Relaxed structures: Cu2CoSnS4

A uniaxial stress strained Cu2CoSnS4 along [010]. Positive strain is tensile. The atoms and the rest of the lattice relaxed, so that the only stress is the imposed one.

Cu2CoSnS4 (Fmm2), spin-polarized, relaxed in r2SCAN (VASP):
{"group": "Fmm2", "cell": {"a": 7.599, "b": 7.601, "c": 10.715}, "sites": [["Co", "4a", 0, 0, 0.0007], ["Cu", "8b", 0.25, 0.25, 0.2497], ["S", "8c", 0, 0.2358, 0.8687], ["S", "8d", 0.2368, 0, 0.1315], ["Sn", "4a", 0, 0, 0.4995]]}

Cu2CoSnS4 (Fmm2), +1% uniaxial strain along [010], spin-polarized, relaxed in PBEsol (GPAW):
{"group": "Fmm2", "cell": {"a": 7.538, "b": 7.644, "c": 10.415}, "sites": [["Co", "4a", 0, 0, 0.9984], ["Cu", "8b", 0.25, 0.25, 0.2495], ["S", "8c", 0, 0.2288, 0.8687], ["S", "8d", 0.2274, 0, 0.1327], ["Sn", "4a", 0, 0, 0.4999]]}

Cu2CoSnS4 (Fmm2), +2% uniaxial strain along [010], spin-polarized, relaxed in PBEsol (GPAW):
{"group": "Fmm2", "cell": {"a": 7.536, "b": 7.72, "c": 10.345}, "sites": [["Co", "4a", 0, 0, 0.9982], ["Cu", "8b", 0.25, 0.25, 0.2489], ["S", "8c", 0, 0.2284, 0.8691], ["S", "8d", 0.2275, 0, 0.1334], ["Sn", "4a", 0, 0, 0.499]]}

Cu2CoSnS4 (Fmm2), +3% uniaxial strain along [010], spin-polarized, relaxed in PBEsol (GPAW):
{"group": "Fmm2", "cell": {"a": 7.537, "b": 7.796, "c": 10.271}, "sites": [["Co", "4a", 0, 0, 0.998], ["Cu", "8b", 0.25, 0.25, 0.2483], ["S", "8c", 0, 0.228, 0.8696], ["S", "8d", 0.2279, 0, 0.1341], ["Sn", "4a", 0, 0, 0.4982]]}

Cu2CoSnS4 (Fmm2), +3% uniaxial strain along [010], spin-polarized, relaxed in r2SCAN (VASP):
{"group": "Fmm2", "cell": {"a": 7.605, "b": 7.83, "c": 10.51}, "sites": [["Co", "4a", 0, 0, 0.9993], ["Cu", "8b", 0.25, 0.25, 0.2482], ["S", "8c", 0, 0.2371, 0.8697], ["S", "8d", 0.2368, 0, 0.1332], ["Sn", "4a", 0, 0, 0.4986]]}

Cu2CoSnS4 (Fmm2), +3% uniaxial strain along [010], other dimensions held, spin-polarized, relaxed in PBEsol (GPAW):
{"group": "Fmm2", "cell": {"a": 7.538, "b": 7.796, "c": 10.487}, "sites": [["Co", "4a", 0, 0, 0.9983], ["Cu", "8b", 0.25, 0.25, 0.2484], ["S", "8c", 0, 0.2282, 0.8699], ["S", "8d", 0.2283, 0, 0.1335], ["Sn", "4a", 0, 0, 0.4983]]}
